Crystal record: NiBNBi (P4/nmm)

The starting structure is that of LaNiBN (P4/nmm), with La replaced by Bi.

Method
The geometry is from PBE+D3(BJ) (VASP, 520 eV cutoff) under symmetry constraints.

Computing times, on virtual CPUs of a shared server
Method | k-points | One run
PBE+D3(BJ) (VASP) | 11×11×5 | 2.4 min on 2 CPUs
One run is the wall time to compute the 8-atom cell from scratch, at fixed geometry with those k-points, plus any analysis of its bands, orbitals and charges, which differs between methods.

The density of states is a broadened average over interpolated bands, and can be 20% or more from the value at the Fermi level itself. The properties listed below are for a state with no moment on Ni.

Properties
Property | PBE+D3(BJ)
Formation energy (eV/atom) | 0.106
Volume per atom (Å³) | 12.97
Density of states at E_F (states/eV per atom) | 0.23

It has no band gap in PBE+D3(BJ).

Stability
In PBE+D3(BJ) it is unstable against its elements.

Structure
The crystal is tetragonal (P4/nmm). Its primitive cell in POSCAR format:
NiBNBi
1.0
3.6235 0 0
0 3.6235 0
0 0 7.9033
B N Ni Bi
2 2 2 2
Direct
0.5 0 0.6494
0 0.5 0.3506
0 0.5 0.172
0.5 0 0.828
0.5 0.5 0.5
0 0 0.5
0.5 0 0.1988
0 0.5 0.8012